Trigonal TiTaAgC from first principles

TiTaAgC was modelled from TiTaAuC (R3m) by replacing Au by Ag.

How was it computed?
Our DFT code relaxed the cell in r2SCAN, with our DFT code's soft PAW datasets, plane waves to 500 eV, Gaussian smearing of 0.1 eV. A copy was also relaxed with PBEsol (our DFT code).

Computing times, on virtual CPUs of a shared AMD EPYC server
Method | k-points | One run
r2SCAN (our DFT code) | 13×13×13 | 71 s on 1 CPU
PBEsol (our DFT code) | 13×13×13 | 37 s on 1 CPU
TM (VASP) | 13×13×13 | not given
r2SCAN+rVV10 (our DFT code) | 13×13×13 | 37 s on 1 CPU
HSE06 (our DFT code) | 11×11×11 | 34 s on 8 CPUs
RPA@r2SCAN (VASP) | n/a | not given
One run is the wall time to compute the 4-atom cell from scratch, at fixed geometry with those k-points, plus any analysis of its bands, orbitals and charges, which differs between methods. The RPA's time for a cell covers about twenty starts of its program, on the primitive cell and several k-meshes, which count as one run.

The formation energy's elemental references include diamond-cubic C. The plasma energy is the unscreened one, from the bands' slopes on the Fermi surface, which was sampled on a fine grid of its own, and not on the k-mesh. It is not the plasmon's energy, which is shifted by transitions between bands. Among metals that have been measured, Drude fits to optical data mostly come within 10% of such values for simple and noble metals. They are up to about 40% lower for transition metals and their compounds, and lower still for strongly correlated ones. The mean over directions is a root mean square. Spin-orbit coupling can matter with Ta: in tests on metals with 5d elements, it lowered the plasma energy by 5% typically and 17% at most. The product ρλ of resistivity and mean free path follows from the Fermi surface alone, which was sampled on a fine grid of its own, and not on the k-mesh. It assumes one mean free path λ for all electrons, and gives neither ρ nor λ by itself. The smaller it is, the less resistivity a thin film's or wire's surfaces add. As a guide to real films it is rough: among metals that have been measured, fits to resistivity against thickness match it for some, and are larger for most, at times tenfold. The mean over directions is a harmonic one. Spin-orbit coupling can matter with Ta: in tests on W and Pt, it raised ρλ by 10 to 25%.

Where are the atoms?
The crystal is trigonal (R3m). Its primitive cell in JSON:
{"lattice_angstrom": [[3.0728, 0.0, 0.0], [-1.5364, -2.6611, 0.0], [0.0, 1.7741, -7.1038]], "species": ["C", "Ti", "Ta", "Ag"], "fractional": [[0.6115, 0.2231, 0.8346], [0.9984, 0.9968, 0.9952], [0.2211, 0.4423, 0.6634], [0.7755, 0.551, 0.3265]]}

What does the calculation predict?
Property | r2SCAN | PBEsol
Formation energy (eV/atom) | −0.451 | −0.435
Volume per atom (Å³) | 14.52 | 14.18
Drude plasma energy (mean over directions), in eV | 1.99 | 1.67
Resistivity times mean free path, ρλ (mean over directions), in 10⁻¹⁶ Ω m² | 41.5 | 45.7

It has no band gap in r2SCAN, and the states at the Fermi level are mainly Ti d and Ta d. It has none in HSE06 either.

What is known of its stability?
At 0 K, r2SCAN finds no imaginary vibration in a supercell of 500 atoms. The RPA's numerical error is about 5 meV per atom in a crystal with a clear gap and 15 in one without, or at times three times that, so it doesn't resolve smaller differences. In RPA@r2SCAN (VASP), at the r2SCAN geometry, this crystal's formation energy from the elements is −0.386 eV/atom.